Relaxed structures: BSF

In BSF, every B atom was replaced by Al or Ga. Each began in the structure of BSF, and the atoms and the lattice relaxed within its symmetry.

BSF (Amm2), relaxed in HSE06+D3 (VASP) (doubtful: two programs disagree under rev-vdW-DF2):
{"group": "Amm2", "cell": {"a": 2.966, "b": 6.671, "c": 5.568}, "sites": [["B", "2a", 0, 0, 0.0009], ["F", "2a", 0, 0, 0.7644], ["S", "2b", 0.5, 0, 0.1885]]}

BSF (Amm2), relaxed in rev-vdW-DF2 (Quantum ESPRESSO) (doubtful: two programs disagree under rev-vdW-DF2):
{"group": "Amm2", "cell": {"a": 2.985, "b": 6.411, "c": 5.461}, "sites": [["B", "2a", 0, 0, 0.0015], ["F", "2a", 0, 0, 0.7577], ["S", "2b", 0.5, 0, 0.1946]]}

BSF (Amm2), relaxed in r2SCAN+D3(BJ) (VASP) (doubtful: two programs disagree under rev-vdW-DF2):
{"group": "Amm2", "cell": {"a": 2.971, "b": 6.309, "c": 5.411}, "sites": [["B", "2a", 0, 0, 0.0016], ["F", "2a", 0, 0, 0.7573], ["S", "2b", 0.5, 0, 0.1949]]}

AlSF (Amm2), unstable to distortion according to a learned potential, relaxed in HSE06+D3 (VASP) (doubtful: two programs disagree under rev-vdW-DF2):
{"group": "Amm2", "cell": {"a": 3.536, "b": 5.883, "c": 5.772}, "sites": [["Al", "2a", 0, 0, 0.0083], ["F", "2a", 0, 0, 0.7216], ["S", "2b", 0.5, 0, 0.224]]}

AlSF (Amm2), unstable to distortion according to a learned potential, relaxed in rev-vdW-DF2 (Quantum ESPRESSO) (doubtful: two programs disagree under rev-vdW-DF2):
{"group": "Amm2", "cell": {"a": 3.562, "b": 5.65, "c": 5.663}, "sites": [["Al", "2a", 0, 0, 0.009], ["F", "2a", 0, 0, 0.7116], ["S", "2b", 0.5, 0, 0.2332]]}

AlSF (Amm2), unstable to distortion according to a learned potential, relaxed in r2SCAN+D3(BJ) (VASP) (doubtful: two programs disagree under rev-vdW-DF2):
{"group": "Amm2", "cell": {"a": 3.537, "b": 5.564, "c": 5.613}, "sites": [["Al", "2a", 0, 0, 0.0092], ["F", "2a", 0, 0, 0.7127], ["S", "2b", 0.5, 0, 0.2319]]}

GaSF (Amm2), unstable to distortion according to a learned potential, relaxed in HSE06+D3 (VASP) (doubtful: two programs disagree under rev-vdW-DF2):
{"group": "Amm2", "cell": {"a": 3.577, "b": 5.949, "c": 5.782}, "sites": [["F", "2a", 0, 0, 0.7103], ["Ga", "2a", 0, 0, 0.0144], ["S", "2b", 0.5, 0, 0.229]]}

GaSF (Amm2), unstable to distortion according to a learned potential, relaxed in r2SCAN+D3(BJ) (VASP) (doubtful: two programs disagree under rev-vdW-DF2):
{"group": "Amm2", "cell": {"a": 3.583, "b": 5.53, "c": 5.598}, "sites": [["F", "2a", 0, 0, 0.6985], ["Ga", "2a", 0, 0, 0.0166], ["S", "2b", 0.5, 0, 0.2387]]}
